Relaxed structures: SnSSe

The S and Se atoms of SnSSe were arranged in different patterns on the sites that they share. All patterns used one cell of 12 atoms with 8 of these sites, and the atoms and the lattice relaxed.

SnSSe (C2), I212121 order, relaxed in r2SCAN (VASP):
{"group": "C2", "cell": {"a": 8.511, "b": 10.184, "c": 5.929, "beta": 134.13}, "sites": [["S", "4c", 0.2359, 0.75, 0.9858], ["Se", "4c", 0.2499, 0.5, 0.5138], ["Sn", "2a", 0, 0.6267, 0], ["Sn", "2b", 0, 0.8733, 0.5]]}

SnSSe (C2), I212121 order, relaxed in PBE+D3 (CP2K) (doubtful: it relaxed to a cell whose proportions differ from the given one's by over 8%):
{"group": "C2", "cell": {"a": 8.169, "b": 10.649, "c": 5.748, "beta": 134.64}, "sites": [["S", "4c", 0.2414, 0.25, 0.9916], ["Se", "4c", 0.2496, 0.5, 0.532], ["Sn", "2a", 0, 0.6277, 0], ["Sn", "2b", 0, 0.8722, 0.5]]}

SnSSe (Cc), relaxed in r2SCAN (VASP):
{"group": "Cc", "cell": {"a": 8.47, "b": 8.531, "c": 6.543, "beta": 128.78}, "sites": [["S", "4a", 0.1244, 0.1175, 0.9978], ["Se", "4a", 0.1283, 0.3809, 0.5024], ["Sn", "4a", 0.2474, 0.1227, 0.7498]]}

SnSSe (Cc), relaxed in PBEsol (VASP):
{"group": "Cc", "cell": {"a": 8.156, "b": 8.226, "c": 6.519, "beta": 127.25}, "sites": [["S", "4a", 0.1146, 0.1233, 0.9954], ["Se", "4a", 0.1375, 0.3906, 0.5046], ["Sn", "4a", 0.248, 0.1231, 0.75]]}

SnSSe (Cc), relaxed in PBE+D3 (CP2K) (doubtful: it relaxed to a cell whose proportions differ from the given one's by over 8%):
{"group": "Cc", "cell": {"a": 8.102, "b": 8.141, "c": 6.639, "beta": 126.11}, "sites": [["S", "4a", 0.1137, 0.1287, 0.9985], ["Se", "4a", 0.1389, 0.3922, 0.5013], ["Sn", "4a", 0.2474, 0.1226, 0.7501]]}

SnSSe (Pc), relaxed in r2SCAN (VASP):
{"group": "Pc", "cell": {"a": 6.629, "b": 8.523, "c": 6.648, "beta": 99.97}, "sites": [["S", "2a", 0.6209, 0.1318, 0.1166], ["S", "2a", 0.6212, 0.3849, 0.6406], ["Se", "2a", 0.1288, 0.133, 0.6121], ["Se", "2a", 0.1288, 0.3814, 0.1309], ["Sn", "2a", 0.255, 0.1269, 0.9948], ["Sn", "2a", 0.7453, 0.3772, 0.005]]}

SnSSe (Pc), relaxed in PBEsol (VASP):
{"group": "Pc", "cell": {"a": 6.597, "b": 8.222, "c": 6.616, "beta": 102.78}, "sites": [["S", "2a", 0.6125, 0.3793, 0.6354], ["S", "2a", 0.6273, 0.1224, 0.1231], ["Se", "2a", 0.123, 0.1439, 0.6021], ["Se", "2a", 0.1373, 0.3877, 0.1398], ["Sn", "2a", 0.2541, 0.1256, 0.9924], ["Sn", "2a", 0.7457, 0.3762, 0.0073]]}

SnSSe (Pc), relaxed in PBE+D3 (CP2K) (doubtful: it relaxed to a cell whose proportions differ from the given one's by over 8%):
{"group": "Pc", "cell": {"a": 6.7, "b": 8.177, "c": 6.731, "beta": 105.26}, "sites": [["S", "2a", 0.6135, 0.3747, 0.628], ["S", "2a", 0.6321, 0.1189, 0.1248], ["Se", "2a", 0.1131, 0.1434, 0.6029], ["Se", "2a", 0.1412, 0.3895, 0.1444], ["Sn", "2a", 0.2538, 0.125, 0.995], ["Sn", "2a", 0.7463, 0.3757, 0.005]]}

SnSSe (C2), C2 order, relaxed in r2SCAN (VASP):
{"group": "C2", "cell": {"a": 8.508, "b": 10.211, "c": 8.503, "beta": 90.03}, "sites": [["S", "4c", 0.0019, 0.8723, 0.7444], ["S", "4c", 0.2416, 0.631, 0.998], ["Se", "4c", 0.0022, 0.3767, 0.7455], ["Se", "4c", 0.2425, 0.6198, 0.4978], ["Sn", "2a", 0, 0.5065, 0], ["Sn", "2b", 0, 0.9938, 0.5], ["Sn", "4c", 0.2455, 0.7501, 0.7528]]}

SnSSe (C2), C2 order, relaxed in PBEsol (VASP):
{"group": "C2", "cell": {"a": 8.196, "b": 10.386, "c": 8.198, "beta": 90.06}, "sites": [["S", "4c", 0.0057, 0.8705, 0.2486], ["S", "4c", 0.2495, 0.6319, 0.0076], ["Se", "4c", 0.0105, 0.3789, 0.7363], ["Se", "4c", 0.234, 0.6186, 0.4915], ["Sn", "2a", 0, 0.5078, 0], ["Sn", "2b", 0, 0.9923, 0.5], ["Sn", "4c", 0.2474, 0.75, 0.7538]]}

SnSSe (C2), C2 order, relaxed in PBE+D3 (CP2K) (doubtful: it relaxed to a cell whose proportions differ from the given one's by over 8%):
{"group": "C2", "cell": {"a": 8.142, "b": 10.713, "c": 8.139, "beta": 90.13}, "sites": [["S", "4c", 0.0062, 0.8735, 0.2433], ["S", "4c", 0.2466, 0.1297, 0.9896], ["Se", "4c", 0.0162, 0.3753, 0.7367], ["Se", "4c", 0.2328, 0.6213, 0.4879], ["Sn", "2a", 0, 0.5069, 0], ["Sn", "2b", 0, 0.9934, 0.5], ["Sn", "4c", 0.2481, 0.7501, 0.7551]]}
